Crystal record: PrMn4Al8 (I4/mmm)

The starting structure is Materials Project mp-1104994.

VASP relaxed the atoms and the lattice in PBE, with PBE PAW potentials (Al, Mn_pv, Pr_3), a 520 eV cutoff, Gaussian smearing of 0.1 eV and 5×3×3 k-points along the computed cell's own vectors. The spins are collinear and spin–orbit coupling is left out, so no moment has an orbital part. An atom's moment is the part within a sphere round it, so the atoms' moments needn't add up to the cell's. In a test, such moments on V to Ni lay typically 0.2 to 0.4 μB from measured ordered moments. In a test, a search of spin orders like the one below ended with antiparallel spins for three in four known antiferromagnets, and with parallel ones for seven in eight ferromagnets.

Computing times, on virtual CPUs of a shared server
Method | k-points | Work | Runs | Total CPU time
PBE (VASP) | 5×3×3 | 1 cell of 26 atoms, relaxed | 11 | 3.7 h
A total includes any relaxation, mostly from another method's geometry, and further runs for band edges, spin states, other properties or references, whose cells and meshes can differ.

The 4f electrons of Pr are frozen in the core, as in Pr³⁺, so no computed moment includes theirs. By Hund's rules the free ion has 3.2 μB, from spin and orbit together, and a crystal's field can lower that. The PBE formation energy is against the pure elements, each relaxed by the same method, and has no fitted corrections. In a test on known compounds, such values lay typically 0.05 eV per atom from measured enthalpies, and over 0.18 in one case of ten. It doesn't show whether the crystal is stable against other compounds.

Net spin moment of the 26-atom cell, without the 4f electrons of Pr: PBE gives 0.00 μB
Formation energy: PBE gives −0.318 eV/atom
Volume: PBE gives 15.57 Å³ per atom

In PBE the state given has antiparallel spins that cancel, and no gap or one of under 0.1 eV. Its spins started with sizes of 4 μB on Mn. The cell was doubled to hold this order. The crystal was first relaxed from a start with parallel spins, and two other patterns of signs were then tried at that geometry. The lower lay 8 meV per atom of Mn below the first state, so it was relaxed in its turn and is the one given. The first had parallel spins, with a net moment of 17.90 μB for this cell. So small a difference leaves the true order open. The relaxation kept the symmetry of the atoms and their starting spins. Any distortions of under 0.02 Å were then averaged out.

The crystal is tetragonal (I4/mmm). Its 26-atom cell in fractional coordinates:
a, b, c = 5.067, 8.938, 8.938 Å; α, β, γ = 90°, 90°, 90°
Al 0 0.3425 0
Al 0 0.6575 0
Al 0 0 0.3425
Al 0 0 0.6575
Al 0 0.2763 0.5
Al 0.5 0.2237 0
Al 0.5 0 0.7763
Al 0 0.5 0.7237
Al 0.5 0.8425 0.5
Al 0.5 0.1575 0.5
Al 0.5 0.5 0.8425
Al 0.5 0.5 0.1575
Al 0.5 0.7763 0
Al 0 0.7237 0.5
Al 0 0.5 0.2763
Al 0.5 0 0.2237
Mn 0.75 0.25 0.75
Mn 0.25 0.25 0.75
Mn 0.25 0.75 0.75
Mn 0.25 0.25 0.25
Mn 0.25 0.75 0.25
Mn 0.75 0.75 0.25
Mn 0.75 0.25 0.25
Mn 0.75 0.75 0.75
Pr 0 0 0
Pr 0.5 0.5 0.5

Spin moments in μB, without the 4f electrons of Pr, in the same order of atoms:
PBE: 0.00 0.00 0.00 0.00 0.00 0.00 0.00 0.00 0.00 0.00 0.00 0.00 0.00 0.00 0.00 0.00 2.01 −2.01 2.01 2.01 −2.01 2.01 −2.01 −2.01 0.00 0.00